K2MgFeF6 (Cmmm)

The starting structure is that of K2MgCuF6 (P4/mmm), with Cu replaced by Fe.

VASP relaxed the atoms and the lattice in PBE+U, with PBE PAW potentials (F, Mg, K_sv, Fe_pv), a 520 eV cutoff, Gaussian smearing of 0.05 eV, U = 5.3 eV on Fe d and 6×6×3 k-points along the computed cell's own vectors. r2SCAN was run once at that geometry, with no U, from the same starting spins. The spins are collinear and spin–orbit coupling is left out, so no moment has an orbital part. An atom's moment is the part within a sphere round it, so the atoms' moments needn't add up to the cell's. In a test, such moments on V to Ni lay typically 0.2 to 0.4 μB from measured ordered moments. In a test, a search of spin orders like the one below ended with antiparallel spins for three in four known antiferromagnets, and with parallel ones for seven in eight ferromagnets.

Computing times, on virtual CPUs of a shared Intel Xeon server
Method | k-points | Work | Runs | Total CPU time
PBE+U (VASP) | 6×6×3 | 1 cell of 10 atoms, relaxed | 12 | 3.3 h
r2SCAN (VASP) | 6×6×3 | 1 cell of 10 atoms, fixed geometry | 1 | 44 min
A total includes any relaxation, mostly from another method's geometry, and further runs for band edges, spin states, other properties or references, whose cells and meshes can differ.

The PBE+U formation energy is against the pure elements, each relaxed by the same method but with no U on Fe. It includes the fitted corrections of Wang et al. (2021) that the Materials Project uses: −0.462 eV for each F and −2.256 eV for each Fe. In a test on known compounds, such values lay typically 0.05 eV per atom from measured enthalpies, and over 0.18 in one case of ten. It doesn't show whether the crystal is stable against other compounds.

Net spin moment of the 10-atom cell: PBE+U gives 4.00 μB, r2SCAN gives 4.00 μB
Formation energy: PBE+U gives −3.186 eV/atom
Volume: PBE+U gives 14.01 Å³ per atom

In PBE+U the state given has parallel spins, and a gap at the computed k-points. Its spins started with sizes of 5 μB on Fe. The crystal was first relaxed from a start with parallel spins, and two other patterns of signs were then tried at that geometry. The first state was taken further. The nearest other had antiparallel spins that cancel, and lay within 1 meV per atom of Fe of it, above or below. So small a difference leaves the true order open. While the symmetry was kept, the lowest of these states had partly filled d levels and no gap. So it was relaxed again with no symmetry, which lets the d orbitals fill otherwise. That lowered it by 106 meV per atom, and gave the structure and values here. The orders weren't compared again. Any distortions of under 0.02 Å were then averaged out. The crystal started in the space group P4/mmm and ended in Cmmm. That change may belong to this one state at 0 K, and need not be seen in a sample.

The crystal is orthorhombic, Cmmm (No. 65), with a = 5.772 Å, b = 5.859 Å, c = 8.283 Å. These and the sites are of the conventional cell, and the computed one has 10 atoms.

Element | Site | Position | Spin moment in PBE+U (μB) | Spin moment in r2SCAN (μB)
F | 4l | 0, 1/2, 0.2590 | 0.02 | 0.03
F | 4e | 1/4, 1/4, 0 | 0.04 | 0.08
F | 4f | 1/4, 1/4, 1/2 | 0.00 | 0.00
Mg | 2c | 0, 1/2, 1/2 | 0.00 | 0.00
K | 4k | 0, 0, 0.2558 | 0.00 | 0.00
Fe | 2b | 0, 1/2, 0 | 3.79 | 3.71